Relaxed structures: Zr3PtS6Se2

Biaxial strain was applied to Zr3PtS6Se2 in the (0001) plane. Positive strain is tensile. Indices refer to the conventional cell of the ordered crystal (P3m1). The atoms and the rest of the lattice relaxed, so that the only stress is the imposed one.

Zr3PtS6Se2 (P3m1), relaxed in HSE06+D3 (VASP):
{"group": "P3m1", "cell": {"a": 3.658, "c": 23.962}, "sites": [["Pt", "1a", 0, 0, 0.0568], ["S", "1a", 0, 0, 0.8794], ["S", "1b", "1/3", "2/3", 0.008], ["S", "1b", "1/3", "2/3", 0.2438], ["S", "1b", "1/3", "2/3", 0.506], ["S", "1b", "1/3", "2/3", 0.7593], ["S", "1c", "2/3", "1/3", 0.6261], ["Se", "1a", 0, 0, 0.3712], ["Se", "1c", "2/3", "1/3", 0.1107], ["Zr", "1a", 0, 0, 0.5663], ["Zr", "1c", "2/3", "1/3", 0.303], ["Zr", "1c", "2/3", "1/3", 0.8195]]}

Zr3PtS6Se2 (P3m1), -1.5% biaxial strain in the (0001) plane, relaxed in HSE06+D3 (VASP):
{"group": "P3m1", "cell": {"a": 3.603, "c": 24.187}, "sites": [["Pt", "1a", 0, 0, 0.0563], ["S", "1a", 0, 0, 0.8796], ["S", "1b", "1/3", "2/3", 0.0068], ["S", "1b", "1/3", "2/3", 0.2439], ["S", "1b", "1/3", "2/3", 0.5057], ["S", "1b", "1/3", "2/3", 0.7585], ["S", "1c", "2/3", "1/3", 0.6267], ["Se", "1a", 0, 0, 0.3722], ["Se", "1c", "2/3", "1/3", 0.111], ["Zr", "1a", 0, 0, 0.5664], ["Zr", "1c", "2/3", "1/3", 0.3037], ["Zr", "1c", "2/3", "1/3", 0.8192]]}

Zr3PtS6Se2 (P3m1), -1.5% biaxial strain in the (0001) plane, relaxed in rev-vdW-DF2 (VASP):
{"group": "P3m1", "cell": {"a": 3.611, "c": 23.567}, "sites": [["Pt", "1a", 0, 0, 0.0556], ["S", "1a", 0, 0, 0.8806], ["S", "1b", "1/3", "2/3", 0.0033], ["S", "1b", "1/3", "2/3", 0.2428], ["S", "1b", "1/3", "2/3", 0.5038], ["S", "1b", "1/3", "2/3", 0.755], ["S", "1c", "2/3", "1/3", 0.6294], ["Se", "1a", 0, 0, 0.3761], ["Se", "1c", "2/3", "1/3", 0.1137], ["Zr", "1a", 0, 0, 0.5669], ["Zr", "1c", "2/3", "1/3", 0.3048], ["Zr", "1c", "2/3", "1/3", 0.818]]}

Zr3PtS6Se2 (P3m1), -1.5% biaxial strain in the (0001) plane, relaxed in r2SCAN+D3(BJ) (VASP):
{"group": "P3m1", "cell": {"a": 3.615, "c": 23.63}, "sites": [["Pt", "1a", 0, 0, 0.0559], ["S", "1a", 0, 0, 0.8802], ["S", "1b", "1/3", "2/3", 0.0045], ["S", "1b", "1/3", "2/3", 0.2432], ["S", "1b", "1/3", "2/3", 0.5045], ["S", "1b", "1/3", "2/3", 0.7561], ["S", "1c", "2/3", "1/3", 0.6286], ["Se", "1a", 0, 0, 0.3747], ["Se", "1c", "2/3", "1/3", 0.1126], ["Zr", "1a", 0, 0, 0.5668], ["Zr", "1c", "2/3", "1/3", 0.3045], ["Zr", "1c", "2/3", "1/3", 0.8183]]}

Zr3PtS6Se2 (P3m1), -3% biaxial strain in the (0001) plane, relaxed in HSE06+D3 (VASP):
{"group": "P3m1", "cell": {"a": 3.548, "c": 24.386}, "sites": [["Pt", "1a", 0, 0, 0.0559], ["S", "1a", 0, 0, 0.8797], ["S", "1b", "1/3", "2/3", 0.0056], ["S", "1b", "1/3", "2/3", 0.244], ["S", "1b", "1/3", "2/3", 0.5054], ["S", "1b", "1/3", "2/3", 0.7576], ["S", "1c", "2/3", "1/3", 0.6275], ["Se", "1a", 0, 0, 0.3732], ["Se", "1c", "2/3", "1/3", 0.1115], ["Zr", "1a", 0, 0, 0.5666], ["Zr", "1c", "2/3", "1/3", 0.3043], ["Zr", "1c", "2/3", "1/3", 0.8188]]}

Zr3PtS6Se2 (P3m1), -3% biaxial strain in the (0001) plane, relaxed in rev-vdW-DF2 (VASP):
{"group": "P3m1", "cell": {"a": 3.556, "c": 23.787}, "sites": [["Pt", "1a", 0, 0, 0.0551], ["S", "1a", 0, 0, 0.8808], ["S", "1b", "1/3", "2/3", 0.0022], ["S", "1b", "1/3", "2/3", 0.2428], ["S", "1b", "1/3", "2/3", 0.5035], ["S", "1b", "1/3", "2/3", 0.7541], ["S", "1c", "2/3", "1/3", 0.6301], ["Se", "1a", 0, 0, 0.3771], ["Se", "1c", "2/3", "1/3", 0.1142], ["Zr", "1a", 0, 0, 0.5671], ["Zr", "1c", "2/3", "1/3", 0.3054], ["Zr", "1c", "2/3", "1/3", 0.8176]]}

Zr3PtS6Se2 (P3m1), -3% biaxial strain in the (0001) plane, relaxed in r2SCAN+D3(BJ) (VASP):
{"group": "P3m1", "cell": {"a": 3.56, "c": 23.843}, "sites": [["Pt", "1a", 0, 0, 0.0555], ["S", "1a", 0, 0, 0.8803], ["S", "1b", "1/3", "2/3", 0.0035], ["S", "1b", "1/3", "2/3", 0.2432], ["S", "1b", "1/3", "2/3", 0.5042], ["S", "1b", "1/3", "2/3", 0.7552], ["S", "1c", "2/3", "1/3", 0.6292], ["Se", "1a", 0, 0, 0.3756], ["Se", "1c", "2/3", "1/3", 0.1132], ["Zr", "1a", 0, 0, 0.5669], ["Zr", "1c", "2/3", "1/3", 0.3051], ["Zr", "1c", "2/3", "1/3", 0.8179]]}

Zr3PtS6Se2 (P3m1), -4.5% biaxial strain in the (0001) plane, other dimensions held, relaxed in HSE06+D3 (VASP):
{"group": "P3m1", "cell": {"a": 3.493, "c": 23.979}, "sites": [["Pt", "1a", 0, 0, 0.0561], ["S", "1a", 0, 0, 0.8814], ["S", "1b", "1/3", "2/3", 0.0039], ["S", "1b", "1/3", "2/3", 0.2422], ["S", "1b", "1/3", "2/3", 0.5031], ["S", "1b", "1/3", "2/3", 0.7554], ["S", "1c", "2/3", "1/3", 0.629], ["Se", "1a", 0, 0, 0.3753], ["Se", "1c", "2/3", "1/3", 0.114], ["Zr", "1a", 0, 0, 0.5663], ["Zr", "1c", "2/3", "1/3", 0.3046], ["Zr", "1c", "2/3", "1/3", 0.8186]]}

Zr3PtS6Se2 (P3m1), -4.5% biaxial strain in the (0001) plane, other dimensions held, relaxed in rev-vdW-DF2 (VASP):
{"group": "P3m1", "cell": {"a": 3.501, "c": 23.335}, "sites": [["Pt", "1a", 0, 0, 0.055], ["S", "1a", 0, 0, 0.8828], ["S", "1b", "1/3", "2/3", 0], ["S", "1b", "1/3", "2/3", 0.2403], ["S", "1b", "1/3", "2/3", 0.5017], ["S", "1b", "1/3", "2/3", 0.752], ["S", "1c", "2/3", "1/3", 0.6324], ["Se", "1a", 0, 0, 0.3793], ["Se", "1c", "2/3", "1/3", 0.1166], ["Zr", "1a", 0, 0, 0.5674], ["Zr", "1c", "2/3", "1/3", 0.3051], ["Zr", "1c", "2/3", "1/3", 0.8175]]}

Zr3PtS6Se2 (P3m1), -4.5% biaxial strain in the (0001) plane, other dimensions held, relaxed in r2SCAN+D3(BJ) (VASP):
{"group": "P3m1", "cell": {"a": 3.505, "c": 23.403}, "sites": [["Pt", "1a", 0, 0, 0.0554], ["S", "1a", 0, 0, 0.8821], ["S", "1b", "1/3", "2/3", 0.0014], ["S", "1b", "1/3", "2/3", 0.2414], ["S", "1b", "1/3", "2/3", 0.5022], ["S", "1b", "1/3", "2/3", 0.7529], ["S", "1c", "2/3", "1/3", 0.6313], ["Se", "1a", 0, 0, 0.3778], ["Se", "1c", "2/3", "1/3", 0.1154], ["Zr", "1a", 0, 0, 0.567], ["Zr", "1c", "2/3", "1/3", 0.3054], ["Zr", "1c", "2/3", "1/3", 0.8177]]}
